Relaxed structures: In5Al2P2As5

In In5Al2P2As5, every In atom was replaced by Ga or Sb. Each began in the structure of In5Al2P2As5, and the atoms and the lattice relaxed within its symmetry.

In5Al2P2As5 (R3m), relaxed in r2SCAN (VASP):
{"group": "R3m", "cell": {"a": 4.188, "c": 71.981}, "sites": [["Al", "3a", 0, 0, 0.1808], ["Al", "3a", 0, 0, 0.8921], ["As", "3a", 0, 0, 0.1468], ["As", "3a", 0, 0, 0.4303], ["As", "3a", 0, 0, 0.569], ["As", "3a", 0, 0, 0.7138], ["As", "3a", 0, 0, 0.8578], ["In", "3a", 0, 0, 0.0338], ["In", "3a", 0, 0, 0.3199], ["In", "3a", 0, 0, 0.4668], ["In", "3a", 0, 0, 0.6059], ["In", "3a", 0, 0, 0.7503], ["P", "3a", 0, 0, 0.2843], ["P", "3a", 0, 0, 0.9983]]}

In5Al2P2As5 (R3m), relaxed in LDA (CP2K):
{"group": "R3m", "cell": {"a": 4.149, "c": 71.261}, "sites": [["Al", "3a", 0, 0, 0.1809], ["Al", "3a", 0, 0, 0.8922], ["As", "3a", 0, 0, 0.1468], ["As", "3a", 0, 0, 0.4302], ["As", "3a", 0, 0, 0.5691], ["As", "3a", 0, 0, 0.7137], ["As", "3a", 0, 0, 0.8579], ["In", "3a", 0, 0, 0.0337], ["In", "3a", 0, 0, 0.3199], ["In", "3a", 0, 0, 0.4668], ["In", "3a", 0, 0, 0.606], ["In", "3a", 0, 0, 0.7503], ["P", "3a", 0, 0, 0.2844], ["P", "3a", 0, 0, 0.9983]]}

Ga5Al2P2As5 (R3m), relaxed in PBEsol (VASP):
{"group": "R3m", "cell": {"a": 3.961, "c": 67.98}, "sites": [["Al", "3a", 0, 0, 0.1788], ["Al", "3a", 0, 0, 0.8941], ["As", "3a", 0, 0, 0.1427], ["As", "3a", 0, 0, 0.4277], ["As", "3a", 0, 0, 0.5732], ["As", "3a", 0, 0, 0.7127], ["As", "3a", 0, 0, 0.858], ["Ga", "3a", 0, 0, 0.0337], ["Ga", "3a", 0, 0, 0.3215], ["Ga", "3a", 0, 0, 0.4636], ["Ga", "3a", 0, 0, 0.6093], ["Ga", "3a", 0, 0, 0.7487], ["P", "3a", 0, 0, 0.2868], ["P", "3a", 0, 0, 0.9991]]}

Ga5Al2P2As5 (R3m), relaxed in LDA (CP2K):
{"group": "R3m", "cell": {"a": 3.932, "c": 67.47}, "sites": [["Al", "3a", 0, 0, 0.1789], ["Al", "3a", 0, 0, 0.8941], ["As", "3a", 0, 0, 0.1428], ["As", "3a", 0, 0, 0.4277], ["As", "3a", 0, 0, 0.573], ["As", "3a", 0, 0, 0.7128], ["As", "3a", 0, 0, 0.8579], ["Ga", "3a", 0, 0, 0.0338], ["Ga", "3a", 0, 0, 0.3215], ["Ga", "3a", 0, 0, 0.4637], ["Ga", "3a", 0, 0, 0.6092], ["Ga", "3a", 0, 0, 0.7488], ["P", "3a", 0, 0, 0.2867], ["P", "3a", 0, 0, 0.9991]]}

Sb5Al2P2As5 (R3m), unstable to distortion according to a learned potential, relaxed in r2SCAN (VASP):
{"group": "R3m", "cell": {"a": 3.896, "c": 100.585}, "sites": [["Al", "3a", 0, 0, 0.1863], ["Al", "3a", 0, 0, 0.8862], ["As", "3a", 0, 0, 0.161], ["As", "3a", 0, 0, 0.4395], ["As", "3a", 0, 0, 0.5607], ["As", "3a", 0, 0, 0.7149], ["As", "3a", 0, 0, 0.8609], ["P", "3a", 0, 0, 0.2735], ["P", "3a", 0, 0, 0.9911], ["Sb", "3a", 0, 0, 0.0336], ["Sb", "3a", 0, 0, 0.3109], ["Sb", "3a", 0, 0, 0.4799], ["Sb", "3a", 0, 0, 0.5933], ["Sb", "3a", 0, 0, 0.7581]]}

Sb5Al2P2As5 (R3m), unstable to distortion according to a learned potential, relaxed in LDA (CP2K):
{"group": "R3m", "cell": {"a": 3.864, "c": 91.18}, "sites": [["Al", "3a", 0, 0, 0.1853], ["Al", "3a", 0, 0, 0.8883], ["As", "3a", 0, 0, 0.1578], ["As", "3a", 0, 0, 0.4366], ["As", "3a", 0, 0, 0.5641], ["As", "3a", 0, 0, 0.7142], ["As", "3a", 0, 0, 0.8609], ["P", "3a", 0, 0, 0.279], ["P", "3a", 0, 0, 0.9942], ["Sb", "3a", 0, 0, 0.0313], ["Sb", "3a", 0, 0, 0.3125], ["Sb", "3a", 0, 0, 0.475], ["Sb", "3a", 0, 0, 0.5971], ["Sb", "3a", 0, 0, 0.7537]]}

Ga5Al2P2As5 (R3m), held on the lattice of In5Al2P2As5, relaxed in PBEsol (VASP):
{"group": "R3m", "cell": {"a": 4.18, "c": 71.75}, "sites": [["Al", "3a", 0, 0, 0.179], ["Al", "3a", 0, 0, 0.8941], ["As", "3a", 0, 0, 0.1428], ["As", "3a", 0, 0, 0.4277], ["As", "3a", 0, 0, 0.5729], ["As", "3a", 0, 0, 0.7127], ["As", "3a", 0, 0, 0.8579], ["Ga", "3a", 0, 0, 0.0337], ["Ga", "3a", 0, 0, 0.3214], ["Ga", "3a", 0, 0, 0.4638], ["Ga", "3a", 0, 0, 0.6091], ["Ga", "3a", 0, 0, 0.7488], ["P", "3a", 0, 0, 0.2868], ["P", "3a", 0, 0, 0.9992]]}

Ga5Al2P2As5 (R3m), held on the lattice of In5Al2P2As5, relaxed in LDA (CP2K):
{"group": "R3m", "cell": {"a": 4.149, "c": 71.238}, "sites": [["Al", "3a", 0, 0, 0.1059], ["Al", "3a", 0, 0, 0.821], ["As", "3a", 0, 0, 0.1421], ["As", "3a", 0, 0, 0.2873], ["As", "3a", 0, 0, 0.4271], ["As", "3a", 0, 0, 0.5723], ["As", "3a", 0, 0, 0.8572], ["Ga", "3a", 0, 0, 0.2512], ["Ga", "3a", 0, 0, 0.3909], ["Ga", "3a", 0, 0, 0.5362], ["Ga", "3a", 0, 0, 0.6786], ["Ga", "3a", 0, 0, 0.9663], ["P", "3a", 0, 0, 0.0008], ["P", "3a", 0, 0, 0.7131]]}
